Relaxed structures: AuAlS2

The crystal structure of AuAlS2 was changed from R-3m to Pccm or P42/m. The composition was held, and the atoms and the lattice relaxed within each structure's symmetry.

AuAlS2 (R-3m), relaxed in rev-vdW-DF2 (Quantum ESPRESSO):
{"group": "R-3m", "cell": {"a": 3.54, "c": 21.547}, "sites": [["Al", "3b", 0, 0, 0.5], ["Au", "3a", 0, 0, 0], ["S", "6c", 0, 0, 0.1074]]}

AuAlS2 (R-3m), relaxed in LDA (SIESTA):
{"group": "R-3m", "cell": {"a": 3.471, "c": 21.431}, "sites": [["Al", "3b", 0, 0, 0.5], ["Au", "3a", 0, 0, 0], ["S", "6c", 0, 0, 0.1071]]}

AuAlS2 (Pccm), relaxed in rev-vdW-DF2 (Quantum ESPRESSO):
{"group": "Pccm", "cell": {"a": 4.534, "b": 6.513, "c": 6.034}, "sites": [["Al", "2g", 0, 0.5, 0.25], ["Au", "2a", 0, 0, 0], ["S", "4q", 0.2659, 0.3082, 0]]}

AuAlS2 (Pccm), relaxed in r2SCAN+rVV10 (VASP):
{"group": "Pccm", "cell": {"a": 4.544, "b": 6.49, "c": 5.989}, "sites": [["Al", "2g", 0, 0.5, 0.25], ["Au", "2a", 0, 0, 0], ["S", "4q", 0.261, 0.3078, 0]]}

AuAlS2 (Pccm), relaxed in LDA (SIESTA) (doubtful: it relaxed to a cell whose proportions differ from the given one's by over 8%):
{"group": "Pccm", "cell": {"a": 4.171, "b": 6.454, "c": 5.913}, "sites": [["Al", "2g", 0, 0.5, 0.25], ["Au", "2a", 0, 0, 0], ["S", "4q", 0.2906, 0.3056, 0]]}

AuAlS2 (P42/m), relaxed in r2SCAN+D3(BJ) (VASP):
{"group": "P4_2/m", "cell": {"a": 5.746, "c": 6.017}, "sites": [["Al", "2e", 0, 0, 0.25], ["Au", "2c", 0, 0.5, 0], ["S", "4j", 0.1781, 0.759, 0.5]]}

AuAlS2 (P42/m), relaxed in rev-vdW-DF2 (Quantum ESPRESSO):
{"group": "P4_2/m", "cell": {"a": 5.751, "c": 6.092}, "sites": [["Al", "2e", 0, 0, 0.25], ["Au", "2c", 0, 0.5, 0], ["S", "4j", 0.1768, 0.7553, 0.5]]}

AuAlS2 (P42/m), relaxed in LDA (SIESTA):
{"group": "P4_2/m", "cell": {"a": 5.457, "c": 5.977}, "sites": [["Al", "2e", 0, 0, 0.25], ["Au", "2c", 0, 0.5, 0], ["S", "4j", 0.1718, 0.7304, 0.5]]}
